Relaxed structures: CsK2BiF6

Hydrostatic pressure was applied to CsK2BiF6. The atoms and the lattice relaxed at each pressure.

CsK2BiF6 (R3), relaxed in r2SCAN (our DFT code):
{"group": "R3", "cell": {"a": 6.741, "c": 16.546}, "sites": [["Bi", "3a", 0, 0, 0.4925], ["Cs", "3a", 0, 0, 0.0094], ["F", "9b", 0.0211, 0.3338, 0.5431], ["F", "9b", 0.0257, 0.7731, 0.4026], ["K", "3a", 0, 0, 0.2713], ["K", "3a", 0, 0, 0.7837]]}

CsK2BiF6 (R3), relaxed in GAM (VASP):
{"group": "R3", "cell": {"a": 6.773, "c": 17.324}, "sites": [["Bi", "3a", 0, 0, 0.4881], ["Cs", "3a", 0, 0, 0.0045], ["F", "9b", 0.01, 0.3646, 0.2127], ["F", "9b", 0.0254, 0.7644, 0.4015], ["K", "3a", 0, 0, 0.2728], ["K", "3a", 0, 0, 0.7861]]}

CsK2BiF6 (R3), relaxed in CAM-B3LYP (our DFT code):
{"group": "R3", "cell": {"a": 6.724, "c": 16.992}, "sites": [["Bi", "3a", 0, 0, 0.4898], ["Cs", "3a", 0, 0, 0.006], ["F", "9b", 0.0037, 0.3568, 0.2103], ["F", "9b", 0.0255, 0.7709, 0.4029], ["K", "3a", 0, 0, 0.2726], ["K", "3a", 0, 0, 0.7863]]}

CsK2BiF6 (R3), at 1.5 GPa, relaxed in r2SCAN (our DFT code) (doubtful: two programs disagree under PBEsol):
{"group": "R3", "cell": {"a": 6.712, "c": 15.599}, "sites": [["Bi", "3a", 0, 0, 0.4976], ["Cs", "3a", 0, 0, 0.0149], ["F", "9b", 0.0243, 0.3414, 0.5433], ["F", "9b", 0.0246, 0.7746, 0.4023], ["K", "3a", 0, 0, 0.2672], ["K", "3a", 0, 0, 0.7777]]}

CsK2BiF6 (R3), at 1.5 GPa, relaxed in PBEsol (our DFT code) (doubtful: two programs disagree under PBEsol):
{"group": "R3", "cell": {"a": 6.636, "c": 16.102}, "sites": [["Bi", "3a", 0, 0, 0.4933], ["Cs", "3a", 0, 0, 0.0097], ["F", "9b", 0.0253, 0.7685, 0.4006], ["F", "9b", 0.026, 0.336, 0.5459], ["K", "3a", 0, 0, 0.2699], ["K", "3a", 0, 0, 0.7817]]}

CsK2BiF6 (R3), at 1.5 GPa, relaxed in HSE06 (our DFT code):
{"group": "R3", "cell": {"a": 6.701, "c": 16.275}, "sites": [["Bi", "3a", 0, 0, 0.4931], ["Cs", "3a", 0, 0, 0.0097], ["F", "9b", 0.0231, 0.3346, 0.5444], ["F", "9b", 0.0238, 0.771, 0.4023], ["K", "3a", 0, 0, 0.2696], ["K", "3a", 0, 0, 0.7818]]}

CsK2BiF6 (R3), at 1.5 GPa, relaxed in CAM-B3LYP (our DFT code):
{"group": "R3", "cell": {"a": 6.684, "c": 16.167}, "sites": [["Bi", "3a", 0, 0, 0.4938], ["Cs", "3a", 0, 0, 0.0105], ["F", "9b", 0.0218, 0.3369, 0.5438], ["F", "9b", 0.0261, 0.7728, 0.4023], ["K", "3a", 0, 0, 0.2699], ["K", "3a", 0, 0, 0.782]]}

CsK2BiF6 (R3), at 3 GPa, relaxed in r2SCAN (our DFT code):
{"group": "R3", "cell": {"a": 6.682, "c": 14.909}, "sites": [["Bi", "3a", 0, 0, 0.5019], ["Cs", "3a", 0, 0, 0.0188], ["F", "9b", 0.0232, 0.7751, 0.4021], ["F", "9b", 0.0275, 0.3467, 0.5437], ["K", "3a", 0, 0, 0.2637], ["K", "3a", 0, 0, 0.7725]]}

CsK2BiF6 (R3), at 3 GPa, relaxed in PBEsol (our DFT code):
{"group": "R3", "cell": {"a": 6.621, "c": 15.243}, "sites": [["Bi", "3a", 0, 0, 0.4979], ["Cs", "3a", 0, 0, 0.0156], ["F", "9b", 0.0251, 0.7708, 0.4], ["F", "9b", 0.0296, 0.343, 0.5464], ["K", "3a", 0, 0, 0.2653], ["K", "3a", 0, 0, 0.7763]]}

CsK2BiF6 (R3), at 3 GPa, relaxed in HSE06 (our DFT code):
{"group": "R3", "cell": {"a": 6.676, "c": 15.476}, "sites": [["Bi", "3a", 0, 0, 0.4974], ["Cs", "3a", 0, 0, 0.0144], ["F", "9b", 0.023, 0.7726, 0.402], ["F", "9b", 0.0261, 0.3412, 0.5446], ["K", "3a", 0, 0, 0.266], ["K", "3a", 0, 0, 0.7766]]}

CsK2BiF6 (R3), at 3 GPa, relaxed in CAM-B3LYP (our DFT code):
{"group": "R3", "cell": {"a": 6.663, "c": 15.381}, "sites": [["Bi", "3a", 0, 0, 0.4981], ["Cs", "3a", 0, 0, 0.0154], ["F", "9b", 0.0249, 0.3431, 0.544], ["F", "9b", 0.0251, 0.7742, 0.4019], ["K", "3a", 0, 0, 0.2663], ["K", "3a", 0, 0, 0.7769]]}

CsK2BiF6 (R3), at 6 GPa, relaxed in r2SCAN (our DFT code):
{"group": "R3", "cell": {"a": 6.603, "c": 14.161}, "sites": [["Bi", "3a", 0, 0, 0.507], ["Cs", "3a", 0, 0, 0.0224], ["F", "9b", 0.0225, 0.7751, 0.4017], ["F", "9b", 0.0312, 0.3531, 0.5443], ["K", "3a", 0, 0, 0.2601], ["K", "3a", 0, 0, 0.7667]]}

CsK2BiF6 (R3), at 6 GPa, relaxed in PBEsol (our DFT code):
{"group": "R3", "cell": {"a": 6.564, "c": 14.227}, "sites": [["Bi", "3a", 0, 0, 0.5046], ["Cs", "3a", 0, 0, 0.0218], ["F", "9b", 0.024, 0.7723, 0.3994], ["F", "9b", 0.0342, 0.3516, 0.547], ["K", "3a", 0, 0, 0.2599], ["K", "3a", 0, 0, 0.7688]]}

CsK2BiF6 (R3), at 6 GPa, relaxed in GAM (VASP):
{"group": "R3", "cell": {"a": 6.663, "c": 14.62}, "sites": [["Bi", "3a", 0, 0, 0.5011], ["Cs", "3a", 0, 0, 0.0216], ["F", "9b", 0.0285, 0.7724, 0.3981], ["F", "9b", 0.033, 0.346, 0.5488], ["K", "3a", 0, 0, 0.2599], ["K", "3a", 0, 0, 0.7709]]}

CsK2BiF6 (R3), at 6 GPa, relaxed in HSE06 (our DFT code):
{"group": "R3", "cell": {"a": 6.615, "c": 14.447}, "sites": [["Bi", "3a", 0, 0, 0.504], ["Cs", "3a", 0, 0, 0.0201], ["F", "9b", 0.0212, 0.7735, 0.4018], ["F", "9b", 0.0308, 0.3496, 0.545], ["K", "3a", 0, 0, 0.2611], ["K", "3a", 0, 0, 0.7687]]}

CsK2BiF6 (R3), at 6 GPa, relaxed in CAM-B3LYP (our DFT code):
{"group": "R3", "cell": {"a": 6.606, "c": 14.39}, "sites": [["Bi", "3a", 0, 0, 0.5045], ["Cs", "3a", 0, 0, 0.0208], ["F", "9b", 0.0232, 0.7747, 0.4017], ["F", "9b", 0.0295, 0.3508, 0.5444], ["K", "3a", 0, 0, 0.2613], ["K", "3a", 0, 0, 0.7692]]}
